Relaxed structures from a DFT study of Nb on Hf's site in HfSiO4 (I41/amd)

They can include metastable forms and reference structures, such as a clean host or a free molecule. Learned potentials proposed many of the starting structures, and made any amorphous part.

A periodic cell (Hf15NbO64Si16, charge +1), relaxed in r2SCAN:
96
Lattice="6.5812 -6.5812 5.9708 6.5812 6.5812 5.9708 -6.5812 -6.5812 5.9708" pbc="T T T"
O -1.215 -1.646 2.648
O 1.216 -1.646 2.648
Si 0 -1.646 3.731
Hf 3.291 1.644 3.732
O 3.304 -2.865 4.149
O 3.304 -0.427 4.149
O 0 -2.862 4.814
O 0 -0.431 4.814
Hf 0 -4.938 5.223
Si 3.317 -1.646 5.221
O -4.515 -4.929 5.642
O -2.076 -4.937 5.634
O 2.076 -4.937 5.634
O 4.516 -4.929 5.641
O 2.076 1.645 5.634
O 4.516 1.636 5.642
O 2.112 -1.646 6.315
O 4.575 -1.646 6.286
Si -3.292 -4.936 6.716
Si 3.292 -4.936 6.716
Hf 0.001 -1.647 6.708
Nb 6.581 -1.645 6.716
Si 3.292 1.643 6.717
Hf 6.581 4.934 6.724
O 0.001 -6.155 7.124
O 6.582 -6.116 7.117
O 0 -3.716 7.131
O 6.582 -3.653 7.146
O 6.582 0.36 7.146
O 6.582 2.824 7.119
O -3.29 -6.152 7.799
O 3.291 -6.152 7.799
O -3.299 -3.713 7.792
O 3.299 -3.712 7.791
O 3.298 0.419 7.792
O 3.29 2.86 7.799
Hf -3.289 -8.228 8.209
Hf 3.29 -8.228 8.208
Si 0.001 -4.939 8.204
Si 6.582 -4.911 8.211
Hf 3.272 -1.646 8.221
Si 6.581 1.619 8.212
O -1.215 -8.227 8.639
O 1.216 -8.227 8.64
O -1.214 -1.646 8.62
O 1.215 -1.646 8.62
O 5.39 -1.646 8.567
O 7.772 -1.647 8.566
O -1.213 -4.946 9.291
O 1.214 -4.945 9.292
O 5.363 -4.923 9.284
O 7.801 -4.924 9.283
O 5.363 1.631 9.284
O 7.8 1.631 9.283
Si 0 -8.228 9.712
Hf 3.292 -4.937 9.7
Si 0 -1.646 9.702
Si 6.581 -1.646 9.692
Hf 3.292 1.645 9.701
Hf 9.871 1.645 9.703
O 3.278 -9.446 10.12
O 3.278 -7.008 10.121
O 3.298 -2.859 10.112
O 9.864 -2.86 10.112
O 3.298 -0.433 10.113
O 9.864 -0.433 10.112
O 0 -9.419 10.837
O 0.001 -7.037 10.838
O 0 -2.861 10.783
O 6.582 -2.862 10.764
O 0.001 -0.432 10.784
O 6.581 -0.431 10.765
Hf 0 -11.537 11.181
Si 3.266 -8.228 11.192
Hf -0.001 -4.917 11.181
Hf 6.582 -4.936 11.194
Si 3.292 -1.646 11.2
Si 9.871 -1.646 11.2
O 2.066 -4.944 11.612
O 4.506 -4.936 11.604
O 2.007 -8.228 12.258
O 4.47 -8.228 12.286
O 2.07 -1.646 12.274
O 4.51 -1.647 12.279
O 8.653 -1.646 12.279
O 11.094 -1.646 12.273
Si 3.289 -4.938 12.687
Hf 6.582 -1.645 12.686
O 6.582 -6.158 13.101
O 6.582 -3.717 13.095
O 3.283 -6.162 13.761
O 3.291 -3.723 13.77
Hf 3.31 -8.228 14.194
Si 6.582 -4.935 14.174
O 5.368 -4.929 15.261
O 7.795 -4.929 15.262

A periodic cell (Hf15NbO64Si16, charge -1, atomic moments summing to 1.7 μB), relaxed in r2SCAN:
96
Lattice="6.5812 -6.5812 5.9708 6.5812 6.5812 5.9708 -6.5812 -6.5812 5.9708" pbc="T T T"
O -1.224 -1.649 2.662
O 1.224 -1.648 2.663
Si 0 -1.648 3.727
Hf 3.293 1.645 3.728
O 3.302 -2.862 4.146
O 3.305 -0.43 4.147
O 0 -2.863 4.807
O 0 -0.433 4.808
Hf 0 -4.931 5.223
Si 3.303 -1.646 5.232
O -4.498 -4.953 5.627
O 4.498 -4.954 5.625
O -2.071 -4.933 5.643
O 2.071 -4.933 5.642
O 2.072 1.641 5.642
O 4.498 1.664 5.625
O 2.065 -1.645 6.292
O 4.481 -1.648 6.338
Si -3.294 -4.937 6.715
Si 3.294 -4.938 6.715
Hf 0 -1.645 6.71
Si 3.294 1.646 6.714
Hf 6.583 4.932 6.703
Nb 6.582 -1.67 6.875
O -0.001 -6.144 7.138
O 6.579 -3.823 7.088
O 0.001 -3.715 7.118
O 6.583 0.512 7.081
O 6.583 -6.21 7.152
O 6.58 2.908 7.152
O -3.292 -6.155 7.793
O 3.292 -6.155 7.793
O -3.298 -3.723 7.795
O 3.299 -3.725 7.796
O 3.296 0.433 7.795
O 3.294 2.862 7.794
Hf -3.287 -8.227 8.211
Hf 3.287 -8.227 8.213
Si 6.582 -4.978 8.208
Si 0 -4.922 8.209
Hf 3.296 -1.646 8.202
Si 6.582 1.669 8.202
O -1.218 -8.232 8.591
O 1.219 -8.229 8.591
O -1.216 -1.645 8.617
O 1.216 -1.646 8.617
O 5.344 -1.641 8.709
O 7.819 -1.646 8.709
O 5.365 -4.951 9.295
O -1.229 -4.895 9.267
O 1.229 -4.898 9.266
O 7.797 -4.948 9.296
O 5.366 1.647 9.292
O 7.797 1.65 9.293
Si 0 -8.221 9.688
Hf 3.287 -4.936 9.704
Si 0 -1.645 9.7
Hf 3.287 1.644 9.704
Hf 9.875 1.645 9.699
Si 6.581 -1.647 9.754
O 3.279 -9.444 10.117
O 3.28 -7.011 10.116
O 3.286 -2.864 10.116
O 9.88 -2.864 10.115
O 3.282 -0.427 10.116
O 9.88 -0.427 10.117
O -0.002 -6.935 10.64
O 0.002 -9.487 10.676
O 0 -2.862 10.775
O 6.579 -2.872 10.813
O -0.001 -0.427 10.775
O 6.584 -0.423 10.815
Hf 0.001 -11.489 11.197
Si 3.279 -8.227 11.202
Hf 0.003 -4.965 11.194
Hf 6.581 -4.944 11.195
Si 3.288 -1.646 11.19
Si 9.876 -1.646 11.191
O 2.085 -4.918 11.596
O 4.512 -4.94 11.615
O 2.1 -8.225 12.307
O 4.518 -8.228 12.262
O 2.078 -1.648 12.274
O 4.506 -1.644 12.265
O 8.657 -1.647 12.265
O 11.085 -1.647 12.275
Si 3.288 -4.935 12.686
Hf 6.581 -1.647 12.705
O 6.581 -6.157 13.093
O 6.584 -3.729 13.107
O 3.286 -6.149 13.767
O 3.288 -3.718 13.764
Hf 3.285 -8.226 14.17
Si 6.582 -4.947 14.181
O 5.355 -4.963 15.243
O 7.808 -4.965 15.242

A periodic cell (Hf15NbO64Si16, atomic moments summing to 0.8 μB), relaxed in r2SCAN:
96
Lattice="6.5812 -6.5812 5.9708 6.5812 6.5812 5.9708 -6.5812 -6.5812 5.9708" pbc="T T T"
O -1.215 -1.645 2.65
O 1.216 -1.645 2.651
Si 0 -1.643 3.731
Hf 3.289 1.646 3.727
O 3.285 -2.859 4.14
O 3.285 -0.427 4.141
O 0 -2.858 4.812
O 0.001 -0.427 4.812
Hf 0 -4.931 5.222
Si 3.285 -1.643 5.22
O -4.503 -4.94 5.636
O -2.07 -4.935 5.639
O 2.072 -4.935 5.638
O 4.504 -4.94 5.635
O 2.073 1.648 5.638
O 4.504 1.652 5.635
O 2.068 -1.644 6.302
O 4.488 -1.643 6.304
Si -3.288 -4.936 6.717
Si 3.289 -4.936 6.715
Hf 0 -1.643 6.719
Nb 6.583 -1.646 6.718
Si 3.29 1.649 6.716
Hf 6.584 4.94 6.713
O 0.001 -6.154 7.129
O 6.582 -6.157 7.132
O 0.001 -3.719 7.137
O 6.582 -3.738 7.129
O 6.581 0.447 7.131
O 6.581 2.87 7.13
O -3.289 -6.154 7.793
O 3.29 -6.153 7.794
O -3.283 -3.721 7.797
O 3.284 -3.722 7.797
O 3.286 0.435 7.798
O 3.291 2.866 7.794
Hf -3.294 -8.224 8.208
Hf 3.294 -8.224 8.211
Si 0 -4.939 8.212
Si 6.582 -4.94 8.213
Hf 3.289 -1.644 8.197
Si 6.582 1.653 8.211
O -1.216 -8.224 8.634
O 1.216 -8.224 8.634
O -1.217 -1.643 8.624
O 1.218 -1.643 8.623
O 5.379 -1.644 8.593
O 7.785 -1.644 8.594
O -1.214 -4.947 9.294
O 1.215 -4.947 9.293
O 5.365 -4.941 9.292
O 7.799 -4.941 9.293
O 5.365 1.656 9.291
O 7.798 1.656 9.292
Si 0 -8.225 9.711
Hf 3.293 -4.934 9.704
Si 0.001 -1.643 9.701
Si 6.582 -1.644 9.693
Hf 3.291 1.648 9.704
Hf 9.872 1.648 9.7
O 3.298 -9.441 10.111
O 3.299 -7.008 10.111
O 3.304 -2.858 10.11
O 9.861 -2.858 10.11
O 3.305 -0.428 10.11
O 9.859 -0.429 10.11
O 0 -9.428 10.81
O 0 -7.022 10.812
O 0 -2.861 10.779
O 6.582 -2.859 10.771
O 0 -0.427 10.78
O 6.582 -0.427 10.769
Hf 0.001 -11.518 11.209
Si 3.298 -8.225 11.191
Hf 0.003 -4.932 11.208
Hf 6.581 -4.937 11.192
Si 3.296 -1.643 11.192
Si 9.867 -1.643 11.192
O 2.078 -4.929 11.607
O 4.51 -4.933 11.61
O 2.094 -8.224 12.273
O 4.515 -8.225 12.272
O 2.076 -1.644 12.267
O 4.512 -1.643 12.274
O 8.653 -1.644 12.275
O 11.088 -1.644 12.268
Si 3.293 -4.933 12.688
Hf 6.581 -1.644 12.687
O 6.583 -6.148 13.106
O 6.583 -3.714 13.1
O 3.297 -6.147 13.768
O 3.292 -3.715 13.765
Hf 3.292 -8.225 14.164
Si 6.582 -4.929 14.182
O 5.367 -4.922 15.264
O 7.797 -4.922 15.264

A periodic cell (Hf15NbO64Si16, charge -1, atomic moments summing to 1.7 μB), relaxed in r2SCAN:
96
Lattice="6.5812 -6.5812 5.9708 6.5812 6.5812 5.9708 -6.5812 -6.5812 5.9708" pbc="T T T"
O -1.248 -1.641 2.632
O 1.198 -1.642 2.632
Si -0.025 -1.644 3.699
Hf 3.273 1.658 3.7
O 3.264 -2.854 4.117
O 3.28 -0.422 4.111
O -0.025 -2.862 4.771
O -0.024 -0.43 4.784
Hf -0.026 -4.927 5.19
Si 3.27 -1.636 5.2
O -4.527 -4.94 5.6
O -2.097 -4.925 5.61
O 2.048 -4.923 5.611
O 4.476 -4.943 5.599
O 2.045 1.652 5.613
O 4.47 1.67 5.594
O 2.033 -1.633 6.261
O 4.448 -1.634 6.302
Si -3.319 -4.927 6.685
Si 3.269 -4.927 6.685
Hf -0.026 -1.639 6.684
Si 3.267 1.656 6.684
Hf 6.556 4.924 6.675
Nb 6.557 -1.737 6.822
O 6.556 0.485 7.038
O 6.557 -6.22 7.117
O -0.023 -6.141 7.125
O 6.554 -3.847 7.077
O -0.027 -3.707 7.071
O 6.555 2.896 7.126
O -3.312 -6.145 7.762
O 3.257 -6.145 7.763
O -3.333 -3.711 7.761
O 3.288 -3.712 7.763
O 3.255 0.446 7.769
O 3.276 2.872 7.763
Hf -3.312 -8.221 8.179
Hf 3.262 -8.221 8.181
Si 6.557 -5.005 8.19
Si -0.025 -4.901 8.178
Hf 3.273 -1.633 8.169
Si 6.557 1.642 8.162
O -1.246 -8.26 8.569
O 1.195 -8.265 8.567
O -1.243 -1.638 8.587
O 1.192 -1.641 8.589
O 5.316 -1.615 8.673
O 7.797 -1.616 8.674
O -1.262 -4.839 9.224
O 1.212 -4.832 9.222
O 5.339 -4.967 9.27
O 7.773 -4.962 9.27
O 5.343 1.635 9.257
O 7.77 1.636 9.258
Si -0.025 -8.187 9.661
Hf 3.257 -4.922 9.674
Si -0.026 -1.629 9.668
Si 6.557 -1.635 9.715
Hf 3.268 1.654 9.671
Hf 9.844 1.654 9.668
O 3.268 -9.436 10.085
O 3.248 -7.002 10.08
O 3.272 -2.851 10.084
O 9.846 -2.852 10.085
O 3.248 -0.414 10.091
O 9.864 -0.413 10.09
O -0.017 -6.834 10.494
O -0.025 -0.404 10.736
O -0.028 -9.387 10.753
O 6.554 -2.866 10.769
O -0.029 -2.838 10.755
O 6.556 -0.42 10.791
Hf -0.024 -11.481 11.173
Si 3.261 -8.217 11.167
Hf -0.023 -4.946 11.162
Hf 6.556 -4.936 11.168
Si 3.264 -1.635 11.162
Si 9.849 -1.635 11.16
O 2.06 -4.907 11.565
O 4.488 -4.932 11.585
O 4.496 -8.212 12.23
O 2.052 -1.643 12.244
O 4.482 -1.632 12.237
O 8.63 -1.635 12.236
O 11.059 -1.639 12.244
O 2.086 -8.219 12.272
Si 3.264 -4.924 12.654
Hf 6.556 -1.644 12.677
O 6.558 -6.147 13.079
O 6.555 -3.722 13.062
O 3.273 -6.136 13.738
O 3.259 -3.709 13.734
Hf 3.257 -8.214 14.142
Si 6.556 -4.924 14.152
O 5.337 -4.911 15.227
O 7.774 -4.909 15.226

A periodic cell (Hf41NbO168Si42, charge +1), relaxed in r2SCAN:
252
Lattice="-13.1625 0 5.9708 -6.5812 -13.1625 0 3.2906 3.2906 14.927" pbc="T T T"
O -4.577 -8.227 0.318
Si -3.294 -4.939 0.746
O -6.581 -12.685 1.145
O -6.581 -10.231 1.175
O -9.874 -12.729 1.829
O -3.301 -6.162 1.82
O -3.289 -3.724 1.828
Si -6.581 -11.488 2.244
Si -6.581 -4.966 2.244
Hf -3.29 -1.645 2.237
O -7.772 -8.227 2.598
O -5.392 -8.226 2.598
O -5.367 -1.658 2.648
O -1.214 -1.633 2.647
O -11.946 -11.511 3.32
O -7.801 -11.496 3.312
O -7.801 -4.956 3.312
O -5.362 -4.956 3.312
Hf -9.876 -11.521 3.733
Si -6.582 -8.226 3.724
Hf -9.876 -4.931 3.732
Hf -3.286 -4.931 3.731
Si -6.582 -1.652 3.731
O -9.861 -9.436 4.139
O -9.862 -7.016 4.139
O -3.303 -7.016 4.138
O -9.871 -2.861 4.146
O -3.289 -2.86 4.142
O -3.291 -0.429 4.143
O -13.178 -9.442 4.816
O -6.582 -9.442 4.794
O -13.178 -7.013 4.815
O -6.582 -7.01 4.794
O -6.582 -2.868 4.81
O -6.581 -0.433 4.808
O 0 -0.422 4.809
Hf -13.165 -11.521 5.226
Hf -6.581 -11.52 5.227
Si -9.872 -8.226 5.229
Hf -13.165 -4.935 5.226
Hf -6.581 -4.932 5.226
Si -9.872 -1.644 5.226
Si -3.29 -1.645 5.224
O -17.679 -11.506 5.643
O -15.243 -11.518 5.635
O -11.088 -11.511 5.636
O -8.657 -11.515 5.633
O -11.088 -4.941 5.636
O -8.656 -4.937 5.634
O -4.506 -4.936 5.633
O -2.074 -4.939 5.633
O -15.286 -8.226 6.32
O -11.095 -8.226 6.3
O -8.654 -8.225 6.304
O -4.513 -8.226 6.303
O -11.091 -1.639 6.304
O -8.656 -1.644 6.305
O -4.507 -1.646 6.303
O -2.074 -1.644 6.304
Si -16.456 -11.514 6.718
Si -9.872 -11.515 6.717
Hf -13.166 -8.226 6.713
Hf -6.583 -8.227 6.721
Si -9.872 -4.936 6.717
Si -3.289 -4.936 6.714
Hf -13.162 -1.644 6.724
Hf -6.581 -1.644 6.719
O -13.169 -10.297 7.13
O -6.582 -10.3 7.125
O -13.169 -6.152 7.129
O -6.578 -6.152 7.125
O -13.163 -3.716 7.13
O -6.578 -3.721 7.13
O -6.581 0.432 7.127
O 0.001 0.432 7.129
O -16.464 -10.29 7.79
O -9.87 -10.298 7.796
O -9.871 -6.153 7.796
O -3.291 -6.151 7.796
O -9.872 -3.719 7.795
O -3.289 -3.721 7.796
O -9.872 0.435 7.8
O -3.29 0.431 7.796
Si -13.163 -11.515 8.209
Si -6.581 -11.515 8.21
Hf -16.429 -8.227 8.225
Hf -9.872 -8.225 8.213
Hf -3.289 -8.228 8.21
Si -13.163 -4.935 8.21
Si -6.579 -4.937 8.21
Hf -9.869 -1.644 8.209
Hf -3.289 -1.643 8.208
O -14.376 -8.226 8.624
O -11.948 -8.224 8.617
O -7.795 -8.225 8.623
O -5.365 -8.224 8.623
O -11.948 -1.633 8.617
O -7.796 -1.645 8.623
O -5.363 -1.647 8.622
O -1.215 -1.647 8.622
O -18.525 -11.497 9.284
O -14.381 -11.513 9.289
O -11.947 -11.515 9.289
O -14.38 -4.939 9.288
O -11.947 -4.935 9.29
O -7.795 -4.938 9.289
O -5.364 -4.939 9.293
O -1.216 1.649 9.289
O 1.217 1.648 9.29
Hf -16.449 -11.522 9.704
Hf -9.873 -11.515 9.701
Si -13.156 -8.225 9.705
Si -6.58 -8.225 9.705
Hf -9.873 -4.935 9.7
Hf -3.289 -4.935 9.697
Si -13.162 -1.64 9.702
Si -6.579 -1.645 9.702
Si 0.001 -1.647 9.702
O -16.465 -9.437 10.109
O -9.873 -9.441 10.115
O -9.871 -7.009 10.116
O -3.29 -7.005 10.116
O -9.872 -2.861 10.113
O -3.289 -2.867 10.116
O -9.873 -0.429 10.116
O -3.29 -0.429 10.117
O -13.161 -9.442 10.783
O -6.577 -9.441 10.786
O -13.161 -7.008 10.783
O -6.579 -7.009 10.787
O -13.163 -2.857 10.78
O -6.579 -2.862 10.784
O -6.577 -0.43 10.784
O -0.003 -0.431 10.784
Si -16.457 -8.226 11.199
Si -9.873 -8.225 11.196
Si -3.29 -8.223 11.192
Hf -13.158 -4.933 11.196
Hf -6.584 -4.935 11.194
Si -9.873 -1.647 11.195
Si -3.29 -1.649 11.19
Hf -6.579 1.647 11.195
Hf 0 1.645 11.194
O -17.669 -11.515 11.605
O -15.237 -11.513 11.607
O -11.083 -4.935 11.611
O -8.648 -4.935 11.61
O -4.506 -4.936 11.625
O -2.074 -4.937 11.626
O -4.506 1.646 11.609
O -2.073 1.648 11.608
O 2.074 1.643 11.608
O -15.239 -8.226 12.274
O -11.086 -8.224 12.279
O -8.655 -8.225 12.276
O -4.501 -8.214 12.282
O -4.5 -1.658 12.281
O -2.08 -1.658 12.281
O -11.087 -1.647 12.277
O -8.655 -1.648 12.274
Hf -13.161 -8.227 12.689
Hf -6.586 -8.231 12.689
Si -9.865 -4.936 12.688
Si -3.291 -4.936 12.695
Hf -13.161 -1.645 12.689
Hf -6.586 -1.642 12.687
Hf 0.005 -1.641 12.687
Si -9.872 1.646 12.688
Si -3.289 1.652 12.686
O -13.161 -10.302 13.102
O -6.577 -10.3 13.103
O -13.163 -6.152 13.101
O -6.561 -6.155 13.108
O -13.163 -3.719 13.1
O -6.561 -3.717 13.108
O -6.577 0.427 13.102
O -0.004 0.427 13.103
O -16.455 -10.3 13.768
O -9.87 -10.302 13.774
O -9.858 -6.149 13.773
O -3.291 -6.126 13.821
O -9.859 -3.723 13.773
O -3.291 -3.746 13.822
O -9.87 0.429 13.767
O -3.289 0.432 13.766
Hf -3.291 -8.252 14.166
Hf -9.871 -8.228 14.182
Si -13.161 -4.936 14.18
Si -6.552 -4.936 14.177
Hf -9.87 -1.644 14.181
Hf -3.291 -1.621 14.165
Si -6.58 1.644 14.181
Si 0 1.645 14.182
O -14.378 -8.226 14.593
O -11.944 -8.225 14.597
O -7.792 -8.227 14.592
O -5.355 -8.216 14.6
O -5.354 -1.657 14.6
O -1.226 -1.657 14.599
O -11.944 -1.647 14.595
O -7.792 -1.647 14.591
O -5.295 -4.936 15.246
O -14.375 -4.936 15.267
O -11.942 -4.936 15.259
O -7.749 -4.937 15.277
O -7.796 1.644 15.262
O -5.362 1.639 15.261
O -1.217 1.641 15.262
O 1.218 1.649 15.262
Si -13.162 -8.227 15.674
Si -6.579 -8.224 15.674
Hf -9.87 -4.937 15.666
Nb -3.291 -4.936 15.673
Si -6.578 -1.65 15.673
Hf -9.871 1.643 15.672
Hf -3.29 1.643 15.679
O -16.452 -9.442 16.089
O -9.87 -9.447 16.088
O -9.866 -7.01 16.086
O -9.866 -2.867 16.087
O -3.291 -2.932 16.102
O -3.29 -0.478 16.071
O -9.87 -0.432 16.085
O -6.571 -7 16.748
O -6.571 -2.873 16.747
O -13.165 -9.443 16.755
O -13.164 -7.011 16.756
O -13.163 -2.862 16.756
O -6.582 -0.436 16.756
Si -9.87 -8.227 17.166
Hf -13.161 -4.937 17.164
Hf -6.608 -4.936 17.183
Si -9.87 -1.649 17.165
Hf -6.583 1.643 17.164
O -11.095 -4.937 17.576
O -8.663 -4.938 17.584
O -8.655 1.642 17.58
O -4.505 1.633 17.574
O -11.087 -8.226 18.245
O -8.655 -1.653 18.247
O -11.087 -1.648 18.245
O -15.242 -8.215 18.253
Hf -13.157 -8.231 18.658
Si -9.886 -4.938 18.661
Si -9.873 1.638 18.657
O -13.182 -6.155 19.078
O -13.182 -3.717 19.078
O -6.584 2.862 19.071
O -9.873 0.429 19.743
O -9.873 2.858 19.738
Si -13.193 -4.936 20.147
O -11.952 -1.645 20.562

A periodic cell (Hf41NbO168Si42, charge -1, atomic moments summing to 1.7 μB), relaxed in r2SCAN:
252
Lattice="-13.1625 0 5.9708 -6.5812 -13.1625 0 3.2906 3.2906 14.927" pbc="T T T"
O -4.474 -8.233 0.37
Si -3.29 -4.936 0.744
O -6.582 -10.436 1.134
O -6.579 -12.818 1.188
O -9.866 -12.738 1.826
O -3.284 -6.147 1.831
O -3.295 -3.72 1.827
Si -6.58 -4.941 2.217
Hf -3.29 -1.648 2.24
Si -6.58 -11.594 2.25
O -7.822 -8.221 2.731
O -5.34 -8.221 2.732
O -1.22 -1.674 2.661
O -5.359 -1.632 2.658
O -7.795 -11.551 3.334
O -11.948 -11.523 3.319
O -5.369 -4.952 3.318
O -7.793 -4.95 3.317
Hf -9.872 -11.517 3.732
Hf -9.867 -4.941 3.728
Hf -3.296 -4.941 3.728
Si -6.579 -1.642 3.73
Si -6.582 -8.232 3.772
O -9.867 -2.865 4.144
O -3.295 -2.866 4.149
O -3.287 -0.431 4.149
O -9.88 -9.45 4.154
O -9.886 -7.007 4.155
O -3.276 -7.007 4.155
O -6.58 -9.456 4.84
O -13.156 -9.447 4.809
O -13.153 -7.012 4.809
O -6.581 -7.016 4.848
O -6.579 -2.862 4.807
O -6.58 -0.43 4.817
O -0.001 -0.446 4.816
Hf -13.164 -11.519 5.224
Hf -6.581 -11.529 5.231
Si -9.875 -8.229 5.226
Hf -13.162 -4.942 5.22
Hf -6.582 -4.938 5.215
Si -9.87 -1.649 5.224
Si -3.29 -1.649 5.226
O -17.663 -11.531 5.632
O -15.234 -11.516 5.644
O -11.089 -11.519 5.638
O -8.655 -11.515 5.642
O -11.087 -4.935 5.64
O -8.654 -4.938 5.638
O -4.508 -4.935 5.639
O -2.075 -4.933 5.642
O -15.218 -8.224 6.291
O -11.087 -8.231 6.312
O -8.657 -8.229 6.308
O -4.505 -8.229 6.309
O -11.084 -1.66 6.305
O -2.073 -1.651 6.306
O -8.653 -1.648 6.303
O -4.507 -1.648 6.305
Si -16.455 -11.521 6.72
Si -9.873 -11.516 6.717
Hf -13.165 -8.231 6.716
Hf -6.582 -8.229 6.73
Si -9.871 -4.939 6.717
Si -3.292 -4.934 6.72
Hf -13.161 -1.668 6.71
Hf -6.581 -1.648 6.714
O -13.16 -10.305 7.132
O -6.582 -10.306 7.142
O -13.159 -6.163 7.134
O -6.583 -6.153 7.14
O -13.161 -3.736 7.13
O -6.582 -3.721 7.126
O -6.582 0.425 7.134
O 0.002 0.424 7.133
O -16.454 -10.312 7.808
O -9.871 -10.302 7.8
O -9.869 -6.155 7.797
O -3.294 -6.154 7.793
O -9.867 -3.725 7.8
O -3.293 -3.718 7.8
O -9.874 0.421 7.797
O -3.291 0.428 7.79
Si -13.164 -11.52 8.212
Hf -16.463 -8.226 8.2
Hf -9.876 -8.228 8.21
Hf -3.289 -8.225 8.212
Si -13.162 -4.948 8.213
Si -6.583 -4.933 8.211
Hf -9.874 -1.65 8.21
Hf -3.29 -1.645 8.213
Si 0.001 1.64 8.215
O -14.38 -8.233 8.621
O -11.946 -8.231 8.63
O -7.799 -8.229 8.627
O -5.367 -8.229 8.626
O -11.941 -1.674 8.633
O -7.798 -1.655 8.62
O -5.367 -1.648 8.622
O -1.214 -1.647 8.621
O -18.528 -11.552 9.306
O -14.379 -11.519 9.291
O -11.946 -11.518 9.29
O -14.378 -4.942 9.293
O -11.944 -4.945 9.291
O -7.798 -4.933 9.292
O -5.366 -4.931 9.284
O -1.216 1.64 9.292
O 1.218 1.646 9.292
Hf -16.453 -11.517 9.705
Si -13.168 -8.232 9.703
Si -6.583 -8.228 9.707
Hf -9.869 -4.937 9.706
Hf -3.292 -4.939 9.711
Si -13.162 -1.663 9.705
Si -6.584 -1.646 9.702
Si 0.003 -1.646 9.702
Hf -3.291 1.644 9.7
O -16.446 -9.449 10.126
O -9.869 -9.442 10.117
O -9.869 -7.011 10.116
O -3.293 -7.02 10.098
O -9.866 -2.865 10.119
O -3.291 -2.855 10.127
O -9.867 -0.432 10.117
O -3.291 -0.425 10.086
O -13.166 -9.447 10.784
O -6.581 -9.445 10.784
O -13.168 -7.016 10.783
O -6.586 -7.01 10.782
O -13.161 -2.875 10.79
O -6.578 -2.861 10.783
O -6.601 -0.424 10.772
O 0.021 -0.423 10.771
Si -16.451 -8.228 11.198
Si -9.871 -8.226 11.197
Si -3.292 -8.221 11.196
Hf -13.164 -4.942 11.196
Hf -6.57 -4.935 11.201
Si -9.867 -1.647 11.197
Si -3.29 -1.623 11.195
Hf -6.582 1.641 11.197
Hf 0.002 1.642 11.2
O -17.669 -11.519 11.616
O -15.238 -11.516 11.611
O -4.507 -4.975 11.581
O -2.077 -4.975 11.58
O -11.088 -4.939 11.608
O -8.655 -4.938 11.611
O -4.506 1.644 11.606
O -2.075 1.645 11.605
O 2.077 1.652 11.607
O -4.528 -1.559 12.239
O -2.053 -1.558 12.239
O -15.236 -8.228 12.281
O -11.09 -8.225 12.273
O -8.655 -8.223 12.276
O -4.51 -8.212 12.27
O -11.086 -1.646 12.274
O -8.654 -1.646 12.278
Hf -13.162 -8.229 12.69
Hf -6.578 -8.222 12.693
Si -9.872 -4.937 12.688
Si -3.291 -4.905 12.68
Hf -13.161 -1.653 12.688
Hf -6.569 -1.643 12.69
Hf -0.01 -1.643 12.688
Si -9.87 1.645 12.693
Si -3.29 1.646 12.689
O -13.162 -10.299 13.103
O -6.583 -10.299 13.101
O -13.163 -6.155 13.1
O -6.582 -6.15 13.103
O -13.16 -3.724 13.102
O -6.568 -3.721 13.099
O -6.593 0.436 13.097
O 0.012 0.436 13.095
O -3.29 -3.557 13.524
O -16.453 -10.301 13.772
O -9.872 -10.289 13.758
O -9.881 -6.154 13.767
O -3.292 -6.11 13.769
O -9.88 -3.719 13.765
O -9.872 0.428 13.771
O -3.29 0.447 13.781
Hf -9.871 -8.226 14.185
Hf -3.291 -8.203 14.19
Si -13.162 -4.939 14.181
Si -6.577 -4.935 14.19
Hf -3.29 -1.659 14.181
Hf -9.868 -1.648 14.182
Si -6.584 1.647 14.181
Si 0.002 1.647 14.18
O -14.378 -8.228 14.595
O -11.947 -8.227 14.593
O -7.8 -8.222 14.599
O -5.371 -8.239 14.587
O -11.945 -1.651 14.589
O -7.804 -1.647 14.599
O -5.378 -1.625 14.579
O -1.201 -1.624 14.578
O -7.819 -4.931 15.246
O -14.382 -4.936 15.252
O -11.949 -4.938 15.262
O -5.4 -4.94 15.297
O -7.8 1.646 15.261
O 1.217 1.635 15.261
O -5.369 1.651 15.261
O -1.213 1.651 15.26
Si -13.162 -8.227 15.675
Si -6.579 -8.228 15.675
Hf -9.874 -4.936 15.679
Si -6.58 -1.643 15.67
Hf -9.871 1.645 15.679
Hf -3.289 1.642 15.67
Nb -3.291 -5.04 15.812
O -3.289 -2.811 16.022
O -16.453 -9.444 16.092
O -9.874 -9.44 16.084
O -9.876 -7.009 16.09
O -9.876 -2.86 16.086
O -9.876 -0.428 16.088
O -3.289 -0.386 16.119
O -13.167 -9.442 16.755
O -13.159 -7.011 16.752
O -6.582 -7.019 16.762
O -13.167 -2.861 16.752
O -6.587 -2.854 16.757
O -6.578 -0.425 16.751
Si -9.874 -8.228 17.167
Hf -13.174 -4.937 17.171
Hf -6.575 -4.934 17.157
Si -9.874 -1.645 17.167
Hf -6.577 1.646 17.168
O -11.09 -4.935 17.584
O -8.655 -4.938 17.575
O -8.653 1.645 17.579
O -4.509 1.659 17.584
O -15.236 -8.212 18.243
O -11.09 -8.228 18.248
O -11.089 -1.649 18.247
O -8.656 -1.643 18.245
Hf -13.166 -8.224 18.663
Si -9.869 -4.938 18.657
Si -9.87 1.653 18.66
O -13.164 -6.152 19.074
O -13.179 -3.722 19.071
O -6.582 2.859 19.074
O -9.872 0.427 19.732
O -9.871 2.867 19.737
Si -13.17 -4.936 20.161
O -11.938 -1.649 20.57
